Relaxed structures: PbSe

The amount of Si in PbSe was varied, by putting it in place of one Pb atom in cells of 32, 16 and 8 atoms. In each cell the atoms and the lattice relaxed.

PbSe (Fm-3m), relaxed in vdW-DF-cx (SIESTA):
{"group": "Fm-3m", "cell": {"a": 6.167}, "sites": [["Pb", "4b", 0, 0, 0.5], ["Se", "4a", 0, 0, 0]]}

Si substituting for Pb in PbSe (Fm-3m), 6.25% Si, relaxed in r2SCAN+rVV10 (VASP):
{"group": "R3m", "cell": {"a": 17.317, "c": 10.67}, "sites": [["Pb", "9b", 0.0828, 0.1657, 0.5455], ["Pb", "9b", 0.1668, 0.3336, 0.2141], ["Pb", "9b", 0.1687, 0.0843, 0.2144], ["Pb", "18c", 0.0862, 0.4183, 0.5411], ["Se", "3a", 0, 0, 0.3736], ["Se", "9b", 0.0737, 0.1474, 0.026], ["Se", "9b", 0.1667, 0.3335, 0.7068], ["Se", "9b", 0.1727, 0.0863, 0.6998], ["Se", "18c", 0.0004, 0.2511, 0.3725], ["Si", "3a", 0, 0, 0.9117]]}

Si substituting for Pb in PbSe (Fm-3m), 6.25% Si, relaxed in rev-vdW-DF2 (VASP):
{"group": "R3m", "cell": {"a": 17.37, "c": 10.697}, "sites": [["Pb", "9b", 0.0828, 0.1657, 0.5449], ["Pb", "9b", 0.1674, 0.3347, 0.2145], ["Pb", "9b", 0.1684, 0.0842, 0.2131], ["Pb", "18c", 0.0858, 0.4183, 0.5414], ["Se", "3a", 0, 0, 0.3729], ["Se", "9b", 0.0744, 0.1489, 0.0264], ["Se", "9b", 0.1667, 0.3335, 0.7064], ["Se", "9b", 0.1698, 0.0849, 0.7022], ["Se", "18c", 0.0003, 0.251, 0.3723], ["Si", "3a", 0, 0, 0.9078]]}

Si substituting for Pb in PbSe (Fm-3m), 6.25% Si, relaxed in vdW-DF-cx (SIESTA):
{"group": "R3m", "cell": {"a": 17.353, "c": 10.673}, "sites": [["Pb", "9b", 0.0018, 0.5009, 0.1197], ["Pb", "9b", 0.0838, 0.1677, 0.7894], ["Pb", "9b", 0.1656, 0.0828, 0.456], ["Pb", "18c", 0.0004, 0.2484, 0.1258], ["Se", "3a", 0, 0, 0.627], ["Se", "9b", 0.0001, 0.5001, 0.6269], ["Se", "9b", 0.0836, 0.1672, 0.2946], ["Se", "9b", 0.1499, 0.075, 0.9739], ["Se", "18c", 0.0001, 0.2505, 0.6272], ["Si", "3a", 0, 0, 0.1011]]}

Si substituting for Pb in PbSe (Fm-3m), 12.5% Si, relaxed in r2SCAN+rVV10 (VASP):
{"group": "R3m", "cell": {"a": 8.652, "c": 21.176}, "sites": [["Pb", "3a", 0, 0, 0.745], ["Pb", "9b", 0.0034, 0.5017, 0.2467], ["Pb", "9b", 0.1681, 0.3363, 0.0768], ["Se", "3a", 0, 0, 0.4976], ["Se", "3a", 0, 0, 0.9972], ["Se", "9b", 0.1739, 0.3478, 0.3346], ["Se", "9b", 0.1863, 0.3725, 0.839], ["Si", "3a", 0, 0, 0.2292]]}

Si substituting for Pb in PbSe (Fm-3m), 12.5% Si, relaxed in rev-vdW-DF2 (VASP):
{"group": "R3m", "cell": {"a": 8.661, "c": 21.287}, "sites": [["Pb", "3a", 0, 0, 0.2562], ["Pb", "9b", 0.0028, 0.5014, 0.256], ["Pb", "9b", 0.1678, 0.3355, 0.0868], ["Se", "3a", 0, 0, 0.0022], ["Se", "3a", 0, 0, 0.5019], ["Se", "9b", 0.0093, 0.5046, 0.9997], ["Se", "9b", 0.0355, 0.5177, 0.4944], ["Si", "3a", 0, 0, 0.769]]}

Si substituting for Pb in PbSe (Fm-3m), 12.5% Si, relaxed in vdW-DF-cx (SIESTA):
{"group": "R3m", "cell": {"a": 8.652, "c": 21.225}, "sites": [["Pb", "3a", 0, 0, 0.7478], ["Pb", "9b", 0.0012, 0.5006, 0.2502], ["Pb", "9b", 0.1678, 0.3356, 0.0817], ["Se", "3a", 0, 0, 0.0014], ["Se", "3a", 0, 0, 0.5016], ["Se", "9b", 0.1696, 0.3391, 0.3365], ["Se", "9b", 0.1839, 0.3677, 0.8427], ["Si", "3a", 0, 0, 0.2386]]}

Si substituting for Pb in PbSe (Fm-3m), 25% Si, relaxed in r2SCAN+rVV10 (VASP):
{"group": "R3m", "cell": {"a": 8.76, "c": 10.12}, "sites": [["Pb", "9b", 0.167, 0.3339, 0.5994], ["Se", "3a", 0, 0, 0.7627], ["Se", "9b", 0.1944, 0.3889, 0.065], ["Si", "3a", 0, 0, 0.2752]]}

Si substituting for Pb in PbSe (Fm-3m), 25% Si, relaxed in rev-vdW-DF2 (VASP):
{"group": "R3m", "cell": {"a": 8.713, "c": 10.365}, "sites": [["Pb", "9b", 0.1669, 0.3338, 0.5978], ["Se", "3a", 0, 0, 0.7596], ["Se", "9b", 0.1914, 0.3829, 0.0669], ["Si", "3a", 0, 0, 0.277]]}

Si substituting for Pb in PbSe (Fm-3m), 25% Si, relaxed in vdW-DF-cx (SIESTA):
{"group": "R3m", "cell": {"a": 8.718, "c": 10.303}, "sites": [["Pb", "9b", 0.1671, 0.3342, 0.5992], ["Se", "3a", 0, 0, 0.7612], ["Se", "9b", 0.192, 0.384, 0.0668], ["Si", "3a", 0, 0, 0.2715]]}
